Trigonal Li4Mn3NiO8 from first principles

This crystal was built from Li4Fe3NiO8 (R-3m) by replacing Fe by Mn.

Structure relaxed by PBEsol in the program VASP. Also run on that structure: all-electron WC (FLEUR). Relaxed separately: the machine-learned potential PET-OMat-S.

Computing times, on virtual CPUs of a shared server
Method | k-points | One run
PBEsol (VASP) | 6×6×6 | not given
WC (FLEUR) | 6×6×6 | 10 min on 8 CPUs
PET-OMat-S | n/a | under 1 s on 1 CPU
One run is the wall time to compute the 16-atom cell from scratch, at fixed geometry with those k-points, plus any analysis of its bands, orbitals and charges, which differs between methods.

A machine-learned potential finds that this structure, once disturbed, distorts and gains at least 12 meV per atom. The density of states is a broadened average over interpolated bands, and can be 20% or more from the value at the Fermi level itself. The orbitals' densities at the program's own Fermi level add up to more than the PBEsol density of states. Two such values in three are over 10% too low, and some by half. PBEsol often misses the gap of magnetic compounds like this one. The formation energy's elemental references include antiferromagnetic fcc Mn. Bulk Li4Mn3NiO8 was computed with parallel spins. At its relaxed geometry under PBEsol, the lower of two antiparallel starts ends about 25 meV per magnetic atom lower, so the moment, gap and stability given are not the ground state's.

Trigonal, R-3m (No. 166, hexagonal axes), with a = 5.651 Å, c = 14.294 Å
Li 3b (0, 0, 1/2), 9d (0, 1/2, 1/2)
O 6c (0, 0, 0.2583), 18h (0.1738, 0.3475, 0.0765)
Mn 9e (0, 1/2, 0)
Ni 3a (0, 0, 0)

Method | Formation energy (eV/atom) | Spin moment per atom (μB) | Volume per atom (Å³) | Density of states within 0.4 eV of E_F (states/eV per atom)
PBEsol | −1.815 | 0.56 | 8.24 | 0.29
PET-OMat-S | n/a | n/a | 9.20 | n/a
WC | n/a | 0.44 | n/a | 0.52

It has no band gap in PBEsol, and the states at the Fermi level are mainly Mn d. In ABINIT, PBEsol gives a spin moment per atom of 0.44 μB and a density of states within 0.4 eV of E_F of 0.54 states/eV per atom.

At 0 K, PET-OMat-S finds it unstable, with imaginary vibration at the zone centre (down to 384i cm⁻¹).